IrNi2Ag (R-3m)

IrNi2Ag was built from CoNi2Cu (R-3m) by replacing Cu by Ag, then replacing Co by Ir.

Method
Our DFT code relaxed the cell in r2SCAN, with our DFT code's soft PAW datasets, plane waves to 500 eV, Gaussian smearing of 0.1 eV. That geometry also served for PBEsol+SOC (VASP). A copy was also relaxed with the hybrid HSE06 (our DFT code) and PBEsol (our DFT code).

Computing times, on virtual CPUs of a shared AMD EPYC server
Method | k-points | One run
r2SCAN (our DFT code) | 15×15×15 | 83 s on 1 CPU
r2SCAN (VASP) | 15×15×15 | not given
PBEsol (our DFT code) | 15×15×15 | 54 s on 1 CPU
PBEsol+SOC (VASP) | 15×15×15 | not given
r2SCAN-L (VASP) | 15×15×15 | not given
r2SCAN (our DFT code, second run) | 15×15×15 | 54 s on 1 CPU
HSE06 (our DFT code) | 12×12×12 | 67 s on 12 CPUs
One run is the wall time to compute the 4-atom cell from scratch, at fixed geometry with those k-points, plus any analysis of its bands, orbitals and charges, which differs between methods.

The properties listed below are for a state with no moment on Ni. HSE06 tends to make a metal's bands too wide and its moments too large, so a GGA is often nearer to measurement. The density of states is a broadened average over interpolated bands, and can be 20% or more from the value at the Fermi level itself.

Structure
The crystal is trigonal (R-3m). Its primitive cell in POSCAR format:
IrNi2Ag
1.0
1.3392 2.3196 0
-1.3392 2.3196 0
0 -1.5464 8.4842
Ir Ni Ag
1 2 1
Direct
0 0 0
0.2543 0.2543 0.7628
0.7457 0.7457 0.2372
0.5 0.5 0.5

Stability
At 0 K, r2SCAN finds no imaginary vibration at the zone centre. In r2SCAN it is unstable against its elements.

Properties
Property | Method and value
Formation energy (eV/atom) | r2SCAN gives 0.191, HSE06 gives 0.260, PBEsol gives 0.152
Volume per atom (Å³) | r2SCAN gives 13.18, HSE06 gives 13.23, PBEsol gives 12.97
Bulk modulus (GPa) | PBEsol gives 218
Density of states at E_F (states/eV per atom) | r2SCAN gives 1.07, HSE06 gives 0.60, PBEsol gives 1.26, PBEsol+SOC gives 1.24
Shear modulus (GPa) | PBEsol gives 94
Debye temperature from elasticity (K) | PBEsol gives 375
Highest phonon at Γ (cm⁻¹) | r2SCAN gives 251, HSE06 gives 251, PBEsol gives 259

It has no band gap in r2SCAN, and the states at the Fermi level are mainly Ni d and Ir d. It has none in HSE06 either.